Relaxed structures: Ge4Se3Te

Biaxial strain was applied to Ge4Se3Te in the (001) plane. Positive strain is tensile. Indices refer to the conventional cell of the ordered crystal (Pm). The atoms and the rest of the lattice relaxed, so that the only stress is the imposed one.

Ge4Se3Te (Pm), relaxed in vdW-DF-cx (SIESTA):
{"group": "Pm", "cell": {"a": 4.422, "b": 4.012, "c": 11.179, "beta": 90.29}, "sites": [["Ge", "1a", 0.6228, 0, 0.6117], ["Ge", "1a", 0.8866, 0, 0.1277], ["Ge", "1b", 0.0757, 0.5, 0.8715], ["Ge", "1b", 0.3945, 0.5, 0.3804], ["Se", "1a", 0.0025, 0, 0.3582], ["Se", "1b", 0.0121, 0.5, 0.6395], ["Se", "1b", 0.4946, 0.5, 0.1505], ["Te", "1a", 0.5112, 0, 0.8606]]}

Ge4Se3Te (Pm), -1% biaxial strain in the (001) plane, relaxed in r2SCAN+rVV10 (VASP) (doubtful: two programs disagree under rev-vdW-DF2):
{"group": "Pm", "cell": {"a": 4.54, "b": 3.851, "c": 11.205, "beta": 90.34}, "sites": [["Ge", "1a", 0.6243, 0, 0.6166], ["Ge", "1a", 0.8846, 0, 0.1316], ["Ge", "1b", 0.0765, 0.5, 0.865], ["Ge", "1b", 0.3907, 0.5, 0.3776], ["Se", "1a", 0.0187, 0, 0.3537], ["Se", "1b", 0.5135, 0.5, 0.1559], ["Se", "1b", 0.9956, 0.5, 0.6407], ["Te", "1a", 0.4961, 0, 0.8588]]}

Ge4Se3Te (Pm), -1% biaxial strain in the (001) plane, relaxed in rev-vdW-DF2 (VASP) (doubtful: two programs disagree under rev-vdW-DF2):
{"group": "Pm", "cell": {"a": 4.393, "b": 3.936, "c": 11.254, "beta": 90.31}, "sites": [["Ge", "1a", 0.6253, 0, 0.6162], ["Ge", "1a", 0.8855, 0, 0.1317], ["Ge", "1b", 0.0741, 0.5, 0.8654], ["Ge", "1b", 0.3928, 0.5, 0.3766], ["Se", "1a", 0.0004, 0, 0.3578], ["Se", "1b", 0.0152, 0.5, 0.6388], ["Se", "1b", 0.4935, 0.5, 0.1514], ["Te", "1a", 0.5132, 0, 0.8621]]}

Ge4Se3Te (Pm), -1% biaxial strain in the (001) plane, relaxed in vdW-DF-cx (SIESTA):
{"group": "Pm", "cell": {"a": 4.375, "b": 3.971, "c": 11.225, "beta": 90.27}, "sites": [["Ge", "1a", 0.6201, 0, 0.6125], ["Ge", "1a", 0.8906, 0, 0.1281], ["Ge", "1b", 0.0712, 0.5, 0.8699], ["Ge", "1b", 0.3975, 0.5, 0.3803], ["Se", "1a", 0.9994, 0, 0.3582], ["Se", "1b", 0.0157, 0.5, 0.6387], ["Se", "1b", 0.4923, 0.5, 0.1509], ["Te", "1a", 0.5133, 0, 0.8615]]}

Ge4Se3Te (Pm), -2% biaxial strain in the (001) plane, relaxed in r2SCAN+rVV10 (VASP) (doubtful: two programs disagree under rev-vdW-DF2):
{"group": "Pm", "cell": {"a": 4.494, "b": 3.812, "c": 11.235, "beta": 90.37}, "sites": [["Ge", "1a", 0.621, 0, 0.6174], ["Ge", "1a", 0.887, 0, 0.1311], ["Ge", "1b", 0.0734, 0.5, 0.8642], ["Ge", "1b", 0.3938, 0.5, 0.3777], ["Se", "1a", 0.0168, 0, 0.3534], ["Se", "1b", 0.5109, 0.5, 0.156], ["Se", "1b", 0.9982, 0.5, 0.6403], ["Te", "1a", 0.4988, 0, 0.8599]]}

Ge4Se3Te (Pm), -2% biaxial strain in the (001) plane, relaxed in rev-vdW-DF2 (VASP) (doubtful: two programs disagree under rev-vdW-DF2):
{"group": "Pm", "cell": {"a": 4.349, "b": 3.896, "c": 11.298, "beta": 90.33}, "sites": [["Ge", "1a", 0.6231, 0, 0.6172], ["Ge", "1a", 0.8869, 0, 0.1319], ["Ge", "1b", 0.0727, 0.5, 0.8636], ["Ge", "1b", 0.3949, 0.5, 0.3765], ["Se", "1a", 0.9962, 0, 0.3579], ["Se", "1b", 0.0196, 0.5, 0.6378], ["Se", "1b", 0.4889, 0.5, 0.1516], ["Te", "1a", 0.5177, 0, 0.8634]]}

Ge4Se3Te (Pm), -2% biaxial strain in the (001) plane, relaxed in vdW-DF-cx (SIESTA):
{"group": "Pm", "cell": {"a": 4.331, "b": 3.931, "c": 11.269, "beta": 90.19}, "sites": [["Ge", "1a", 0.6182, 0, 0.6128], ["Ge", "1a", 0.8931, 0, 0.1277], ["Ge", "1b", 0.0693, 0.5, 0.8691], ["Ge", "1b", 0.3987, 0.5, 0.3803], ["Se", "1a", 0.996, 0, 0.3578], ["Se", "1b", 0.0191, 0.5, 0.6385], ["Se", "1b", 0.4897, 0.5, 0.1513], ["Te", "1a", 0.5159, 0, 0.8624]]}

Ge4Se3Te (Pm), -3% biaxial strain in the (001) plane, relaxed in r2SCAN+rVV10 (VASP) (doubtful: two programs disagree under rev-vdW-DF2):
{"group": "Pm", "cell": {"a": 4.448, "b": 3.773, "c": 11.298, "beta": 90.37}, "sites": [["Ge", "1a", 0.6171, 0, 0.6189], ["Ge", "1a", 0.8898, 0, 0.1312], ["Ge", "1b", 0.0704, 0.5, 0.8619], ["Ge", "1b", 0.3969, 0.5, 0.3778], ["Se", "1a", 0.0147, 0, 0.353], ["Se", "1b", 0.0005, 0.5, 0.6392], ["Se", "1b", 0.5087, 0.5, 0.1567], ["Te", "1a", 0.5018, 0, 0.8613]]}

Ge4Se3Te (Pm), -3% biaxial strain in the (001) plane, relaxed in rev-vdW-DF2 (VASP) (doubtful: two programs disagree under rev-vdW-DF2):
{"group": "Pm", "cell": {"a": 4.305, "b": 3.857, "c": 11.348, "beta": 90.31}, "sites": [["Ge", "1a", 0.6211, 0, 0.6183], ["Ge", "1a", 0.8888, 0, 0.1322], ["Ge", "1b", 0.0711, 0.5, 0.8615], ["Ge", "1b", 0.3968, 0.5, 0.3764], ["Se", "1a", 0.9917, 0, 0.358], ["Se", "1b", 0.0241, 0.5, 0.6369], ["Se", "1b", 0.4844, 0.5, 0.1519], ["Te", "1a", 0.5219, 0, 0.8648]]}

Ge4Se3Te (Pm), -3% biaxial strain in the (001) plane, relaxed in vdW-DF-cx (SIESTA):
{"group": "Pm", "cell": {"a": 4.287, "b": 3.891, "c": 11.31, "beta": 90.14}, "sites": [["Ge", "1a", 0.619, 0, 0.6128], ["Ge", "1a", 0.8935, 0, 0.1272], ["Ge", "1b", 0.0676, 0.5, 0.8684], ["Ge", "1b", 0.3995, 0.5, 0.3804], ["Se", "1a", 0.9908, 0, 0.3579], ["Se", "1b", 0.0258, 0.5, 0.6385], ["Se", "1b", 0.4845, 0.5, 0.1516], ["Te", "1a", 0.5194, 0, 0.8631]]}

Ge4Se3Te (Pm), -3% biaxial strain in the (001) plane, other dimensions held, relaxed in r2SCAN+rVV10 (VASP) (doubtful: two programs disagree under rev-vdW-DF2):
{"group": "Pm", "cell": {"a": 4.448, "b": 3.773, "c": 11.147, "beta": 90.24}, "sites": [["Ge", "1a", 0.6186, 0, 0.6158], ["Ge", "1a", 0.8899, 0, 0.1288], ["Ge", "1b", 0.0699, 0.5, 0.8658], ["Ge", "1b", 0.3961, 0.5, 0.3798], ["Se", "1a", 0.0151, 0, 0.3534], ["Se", "1b", 0.0004, 0.5, 0.6398], ["Se", "1b", 0.5098, 0.5, 0.1558], ["Te", "1a", 0.5001, 0, 0.8608]]}

Ge4Se3Te (Pm), -3% biaxial strain in the (001) plane, other dimensions held, relaxed in rev-vdW-DF2 (VASP) (doubtful: two programs disagree under rev-vdW-DF2):
{"group": "Pm", "cell": {"a": 4.305, "b": 3.857, "c": 11.211, "beta": 90.28}, "sites": [["Ge", "1a", 0.6218, 0, 0.615], ["Ge", "1a", 0.8897, 0, 0.1295], ["Ge", "1b", 0.0686, 0.5, 0.866], ["Ge", "1b", 0.3979, 0.5, 0.3782], ["Se", "1a", 0.9944, 0, 0.358], ["Se", "1b", 0.0225, 0.5, 0.6383], ["Se", "1b", 0.4869, 0.5, 0.1513], ["Te", "1a", 0.5181, 0, 0.8638]]}

Ge4Se3Te (Pm), -3% biaxial strain in the (001) plane, other dimensions held, relaxed in vdW-DF-cx (SIESTA):
{"group": "Pm", "cell": {"a": 4.287, "b": 3.891, "c": 11.176, "beta": 90.26}, "sites": [["Ge", "1a", 0.6171, 0, 0.61], ["Ge", "1a", 0.8954, 0, 0.1244], ["Ge", "1b", 0.0646, 0.5, 0.8738], ["Ge", "1b", 0.4029, 0.5, 0.3815], ["Se", "1a", 0.9955, 0, 0.3575], ["Se", "1b", 0.0215, 0.5, 0.6405], ["Se", "1b", 0.4878, 0.5, 0.1503], ["Te", "1a", 0.5151, 0, 0.8619]]}
